Relaxed structures: K2PbO2

In K2PbO2, one O atom in 16 (site 1 of 4) was replaced by N or F. All runs used one cell of 40 atoms, in which the atoms and the lattice relaxed.

K2PbO2 (P-1), relaxed in HSE06:
{"group": "P-1", "cell": {"a": 7.349, "b": 7.601, "c": 10.035, "alpha": 85.03, "beta": 70.15, "gamma": 61.23}, "sites": [["K", "2i", 0.0666, 0.4524, 0.1666], ["K", "2i", 0.0811, 0.924, 0.1716], ["K", "2i", 0.2329, 0.2762, 0.4952], ["K", "2i", 0.3976, 0.5668, 0.8587], ["O", "2i", 0.0581, 0.2171, 0.9863], ["O", "2i", 0.1913, 0.599, 0.3502], ["O", "2i", 0.3388, 0.481, 0.6283], ["O", "2i", 0.4979, 0.8027, 0.0069], ["Pb", "2i", 0.2989, 0.713, 0.475], ["Pb", "2i", 0.3976, 0.0597, 0.8698]]}

K2PbO2 (P-1), relaxed in PBEsol:
{"group": "P-1", "cell": {"a": 7.305, "b": 7.484, "c": 9.925, "alpha": 84.39, "beta": 69.7, "gamma": 61.24}, "sites": [["K", "2i", 0.0671, 0.4503, 0.1674], ["K", "2i", 0.0804, 0.9254, 0.1717], ["K", "2i", 0.2345, 0.2744, 0.4958], ["K", "2i", 0.3979, 0.5684, 0.8598], ["O", "2i", 0.055, 0.2191, 0.9852], ["O", "2i", 0.1888, 0.5987, 0.3488], ["O", "2i", 0.3359, 0.479, 0.6324], ["O", "2i", 0.499, 0.7964, 0.0057], ["Pb", "2i", 0.2968, 0.7169, 0.4742], ["Pb", "2i", 0.3997, 0.0629, 0.8664]]}

K2PbO2 (P-1), relaxed in r2SCAN:
{"group": "P-1", "cell": {"a": 7.318, "b": 7.527, "c": 9.953, "alpha": 84.81, "beta": 70.04, "gamma": 61.23}, "sites": [["K", "2i", 0.0669, 0.4518, 0.1681], ["K", "2i", 0.0795, 0.9266, 0.1735], ["K", "2i", 0.2342, 0.2735, 0.4953], ["K", "2i", 0.3956, 0.5681, 0.8618], ["O", "2i", 0.0567, 0.2176, 0.9857], ["O", "2i", 0.1909, 0.5983, 0.349], ["O", "2i", 0.3372, 0.4797, 0.6307], ["O", "2i", 0.4984, 0.7992, 0.0072], ["Pb", "2i", 0.2974, 0.7162, 0.4751], ["Pb", "2i", 0.3991, 0.0599, 0.8667]]}

N substituting for O (site 1 of 4) in K2PbO2 (P-1), 1 in 16, spin-polarized, relaxed in HSE06:
40
Lattice="-3.7152 6.7081 -0.0078 3.9413 0.879 -9.4047 -11.0099 -6.7252 0.036" pbc="T T T"
O -4.602 -0.612 -9.273
O -7.815 -0.46 -9.322
O -0.412 -0.473 -9.289
O -0.92 6.131 -9.267
Pb -6.115 0.347 -8.172
Pb 1.268 0.352 -8.151
K -7.936 -3.067 -8.046
K -4.331 3.682 -8.038
K -4.372 -2.961 -7.821
K -2.517 0.13 -7.761
K -9.861 0.21 -7.765
K -0.689 3.807 -7.832
O -9.648 -2.144 -6.087
O -2.288 -2.131 -6.074
O -6.409 -2.687 -5.888
O -2.746 4.068 -5.907
Pb -8.014 -1.493 -4.914
Pb -4.361 5.239 -4.92
K -10.022 -4.427 -4.719
K -6.364 2.292 -4.718
K -4.429 -1.438 -4.636
K -0.766 5.292 -4.648
Pb -6.436 -4.375 -4.453
Pb -2.77 2.36 -4.489
O -8.037 -3.178 -3.477
O -4.372 3.546 -3.502
O -8.518 2.976 -3.285
O -1.144 3 -3.3
K -8.307 0.652 -1.609
K -0.908 0.669 -1.605
K -6.421 3.919 -1.598
K -10.078 -2.915 -1.541
K -6.495 -2.79 -1.324
K -2.863 3.909 -1.336
Pb -12.036 0.497 -1.2
Pb -4.615 0.468 -1.229
O -9.837 -5.256 -0.095
O -10.339 1.307 -0.05
N -6.189 1.485 -0.145
O -2.963 1.307 -0.043

N substituting for O (site 1 of 4) in K2PbO2 (P-1), 1 in 16, spin-polarized, relaxed in PBEsol:
40
Lattice="-3.7173 6.6074 0.0083 3.8895 0.8132 -9.2559 -10.9406 -6.5824 -0.03" pbc="T T T"
O -7.832 -0.514 -9.229
O -0.453 -0.533 -9.172
O -4.603 -0.649 -9.135
O -0.937 5.969 -9.106
K -7.923 -3.032 -7.984
Pb -6.143 0.3 -8.036
Pb 1.233 0.275 -7.994
K -4.361 3.581 -7.954
K -4.372 -2.948 -7.726
K -2.539 0.128 -7.669
K -9.842 0.21 -7.682
K -0.715 3.685 -7.703
O -9.641 -2.103 -6.053
O -2.315 -2.111 -6.029
O -6.377 -2.624 -5.873
O -2.752 3.976 -5.871
Pb -7.993 -1.432 -4.883
Pb -4.368 5.171 -4.872
K -9.969 -4.357 -4.697
K -6.353 2.246 -4.656
K -4.424 -1.399 -4.599
K -0.806 5.191 -4.574
Pb -6.405 -4.322 -4.421
Pb -2.783 2.275 -4.412
O -8.018 -3.126 -3.425
O -4.387 3.482 -3.421
O -8.476 2.95 -3.241
O -1.137 2.933 -3.233
K -10.031 -2.833 -1.568
K -8.302 0.627 -1.624
K -0.905 0.634 -1.588
K -6.404 3.879 -1.591
K -6.452 -2.716 -1.322
Pb -11.973 0.539 -1.253
K -2.852 3.852 -1.294
Pb -4.585 0.518 -1.225
O -9.798 -5.13 -0.159
N -6.189 1.493 -0.197
O -10.287 1.356 -0.064
O -2.899 1.326 -0.016

N substituting for O (site 1 of 4) in K2PbO2 (P-1), 1 in 16, spin-polarized, relaxed in r2SCAN:
40
Lattice="-3.714 6.6496 0.0062 3.9208 0.841 -9.3213 -10.9397 -6.6294 0.0228" pbc="T T T"
O -4.566 -0.615 -9.184
O -7.784 -0.48 -9.238
O -0.421 -0.512 -9.208
O -0.924 6.05 -9.173
Pb -6.087 0.338 -8.069
Pb 1.256 0.322 -8.055
K -7.891 -3.035 -8.013
K -4.328 3.636 -7.983
K -4.337 -2.94 -7.74
K -2.497 0.135 -7.67
K -9.811 0.231 -7.676
K -0.698 3.741 -7.746
O -9.605 -2.113 -6.051
O -2.283 -2.123 -6.032
O -6.364 -2.646 -5.863
O -2.734 4.035 -5.871
Pb -7.967 -1.447 -4.872
Pb -4.35 5.206 -4.862
K -9.963 -4.387 -4.687
K -6.342 2.25 -4.671
K -4.402 -1.402 -4.6
K -0.77 5.249 -4.597
Pb -6.396 -4.345 -4.421
Pb -2.762 2.311 -4.45
O -7.997 -3.142 -3.429
O -4.364 3.497 -3.445
O -1.135 2.967 -3.253
O -8.473 2.964 -3.236
K -0.91 0.648 -1.609
K -8.262 0.652 -1.605
K -6.406 3.909 -1.605
K -10.026 -2.857 -1.546
K -6.454 -2.745 -1.283
Pb -4.592 0.477 -1.253
K -2.86 3.876 -1.285
Pb -11.976 0.525 -1.215
N -6.165 1.494 -0.15
O -9.784 -5.173 -0.108
O -10.282 1.345 -0.046
O -2.949 1.327 -0.046
